Pt8PdAu3 (C2/m)

Pt8PdAu3 was modelled from Pt2Pd (I4/mmm) by replacing 75% of the Pd by Au in an ordered pattern.

Method
We optimised the atoms and lattice with plane-wave PBEsol, keeping the symmetry. For comparison we relaxed it with the machine-learned potential MACE-MPA-0 and r2SCAN.

Computing times, on virtual CPUs of a shared AMD EPYC server
Method | k-points | One run
PBEsol | 6×6×5 | 83 s on 1 CPU
r2SCAN | 6×6×5 | 63 s on 1 CPU
MACE-MPA-0 | n/a | under 1 s on 1 CPU
One run is the wall time to compute the 12-atom cell from scratch, at fixed geometry with those k-points, plus any analysis of its bands, orbitals and charges, which differs between methods.

The density of states is a broadened average over interpolated bands, and can be 20% or more from the value at the Fermi level itself.

Properties
Property | Method and value
Formation energy (eV/atom) | PBEsol gives 0.030, MACE-MPA-0 gives 0.032, r2SCAN gives 0.027
Volume per atom (Å³) | PBEsol gives 15.46, MACE-MPA-0 gives 16.23, r2SCAN gives 15.78
Bulk modulus (GPa) | PBEsol gives 246, MACE-MPA-0 gives 200, r2SCAN gives 227
Density of states within 0.4 eV of E_F (states/eV per atom) | PBEsol gives 1.22, r2SCAN gives 1.16
Shear modulus (GPa) | PBEsol gives 56, MACE-MPA-0 gives 45, r2SCAN gives 46

It has no band gap in PBEsol, and the states at the Fermi level are mainly Pt d.

Stability
At 0 K, PBEsol finds no imaginary vibration at the zone centre. In PBEsol it is unstable against its elements.

Structure
The crystal is monoclinic (C2/m). Its primitive cell in fractional coordinates:
a, b, c = 5.546, 5.546, 6.343 Å; α, β, γ = 77.31°, 102.69°, 90.13°
Au 0 0 0
Au 0 0.5 0
Au 0.5 0 0
Pd 0.5 0.5 0
Pt 0.3357 0.6643 0.3374
Pt 0.3357 0.1668 0.3379
Pt 0.8332 0.6643 0.3379
Pt 0.8337 0.1663 0.3401
Pt 0.1668 0.3357 0.6621
Pt 0.1663 0.8337 0.6599
Pt 0.6643 0.3357 0.6626
Pt 0.6643 0.8332 0.6621